Relaxed structures: CdMn4S5

Biaxial strain was applied to CdMn4S5 in the (0001) plane. Positive strain is tensile. Indices refer to the conventional cell of the ordered crystal (R-3m). The atoms and the rest of the lattice relaxed, so that the only stress is the imposed one.

CdMn4S5 (R-3m), spin-polarized, relaxed in PBEsol (VASP):
{"group": "R-3m", "cell": {"a": 3.551, "c": 44.276}, "sites": [["Cd", "3a", 0, 0, 0], ["Mn", "6c", 0, 0, 0.1988], ["Mn", "6c", 0, 0, 0.4049], ["S", "3b", 0, 0, 0.5], ["S", "6c", 0, 0, 0.1037], ["S", "6c", 0, 0, 0.2937]]}

CdMn4S5 (R-3m), -0.75% biaxial strain in the (0001) plane, spin-polarized, relaxed in PBEsol (VASP):
{"group": "R-3m", "cell": {"a": 3.524, "c": 44.586}, "sites": [["Cd", "3a", 0, 0, 0], ["Mn", "6c", 0, 0, 0.1989], ["Mn", "6c", 0, 0, 0.4049], ["S", "3b", 0, 0, 0.5], ["S", "6c", 0, 0, 0.1036], ["S", "6c", 0, 0, 0.2936]]}

CdMn4S5 (R-3m), +0.75% biaxial strain in the (0001) plane, spin-polarized, relaxed in PBEsol (VASP):
{"group": "R-3m", "cell": {"a": 3.578, "c": 43.977}, "sites": [["Cd", "3a", 0, 0, 0], ["Mn", "6c", 0, 0, 0.1987], ["Mn", "6c", 0, 0, 0.4048], ["S", "3b", 0, 0, 0.5], ["S", "6c", 0, 0, 0.1037], ["S", "6c", 0, 0, 0.2939]]}

CdMn4S5 (R-3m), +1.5% biaxial strain in the (0001) plane, spin-polarized, relaxed in PBEsol (VASP):
{"group": "R-3m", "cell": {"a": 3.604, "c": 43.695}, "sites": [["Cd", "3a", 0, 0, 0], ["Mn", "6c", 0, 0, 0.1986], ["Mn", "6c", 0, 0, 0.4048], ["S", "3b", 0, 0, 0.5], ["S", "6c", 0, 0, 0.1038], ["S", "6c", 0, 0, 0.2941]]}

CdMn4S5 (R-3m), +1.5% biaxial strain in the (0001) plane, other dimensions held, spin-polarized, relaxed in PBEsol (VASP):
{"group": "R-3m", "cell": {"a": 3.604, "c": 44.277}, "sites": [["Cd", "3a", 0, 0, 0], ["Mn", "6c", 0, 0, 0.1987], ["Mn", "6c", 0, 0, 0.4045], ["S", "3b", 0, 0, 0.5], ["S", "6c", 0, 0, 0.1036], ["S", "6c", 0, 0, 0.2942]]}
